Computed properties of V4AuAsN2 (P-6m2)

The starting structure is a calculated one from the Open Quantum Materials Database.

Method
Our DFT code relaxed the cell in r2SCAN, with our DFT code's soft PAW datasets, plane waves to 500 eV, Gaussian smearing of 0.1 eV. That geometry also served for the hybrid HSE06 (our DFT code). A copy was also relaxed with PBEsol (our DFT code) and the machine-learned potential PET-MAD-S 1.6.

Computing times, on virtual CPUs of a shared Intel Xeon server
Method | k-points | One run
r2SCAN (our DFT code) | 15×15×3 | 95 s on 1 CPU
r2SCAN (VASP) | 15×15×3 | not given
PBEsol (our DFT code) | 15×15×3 | 70 s on 1 CPU
r2SCAN+SOC (our DFT code) | 15×15×3 | 2.7 min on 1 CPU
HSE06 (our DFT code) | 14×14×3 | 71 s on 8 CPUs
PET-MAD-S 1.6 | n/a | under 1 s on 1 CPU
PBEsol+DMFT (w2dynamics) | 12×12×4 | not given
One run is the wall time to compute the 8-atom cell from scratch, at fixed geometry with those k-points, plus any analysis of its bands, orbitals and charges, which differs between methods. DMFT's k-points and times are for primitive cells, which can have fewer atoms, and one run covers its bands and all the iterations of its loop.

HSE06 tends to make a metal's bands too wide and its moments too large, so a GGA is often nearer to measurement. The density of states is a broadened average over interpolated bands, and can be 20% or more from the value at the Fermi level itself.

Properties
Property | r2SCAN | HSE06 | PBEsol | PET-MAD-S 1.6
Formation energy (eV/atom) | −0.777 | n/a | −0.825 | −0.789
Volume per atom (Å³) | 11.93 | n/a | 11.68 | 11.96
Bulk modulus (GPa) | n/a | n/a | 222 | 180
Density of states at E_F (states/eV per atom) | 0.76 | 0.55 | 0.79 | n/a
Shear modulus (GPa) | n/a | n/a | 94 | 70
Debye temperature from elasticity (K) | n/a | n/a | 476 | 412
Highest phonon at Γ (cm⁻¹) | n/a | n/a | 620 | 587

It has no band gap in r2SCAN, and the states at the Fermi level are mainly V d. It has none in HSE06 either. Dynamical mean-field theory (PBEsol+DMFT in w2dynamics; U = 5.8 eV and J = 0.64 eV on V d; a static U of 2 eV on As p and 6 eV on N p) describes the paramagnet at 600 K. Such results depend on U and J, and some true Mott insulators stay metals. The paramagnet is a Fermi liquid. It has a mass enhancement of 1.3 and no large unscreened d moment.

Stability
At 0 K, PBEsol finds no imaginary vibration at the zone centre.

Structure
The crystal is hexagonal (P-6m2). Its primitive cell in fractional coordinates:
a, b, c = 3.021, 3.021, 12.077 Å; α, β, γ = 90°, 90°, 120°
N 0.6667 0.3333 0.2598
N 0.6667 0.3333 0.7402
V 0 0 0.3481
V 0 0 0.6519
V 0.3333 0.6667 0.1821
V 0.3333 0.6667 0.8179
As 0.3333 0.6667 0.5
Au 0 0 0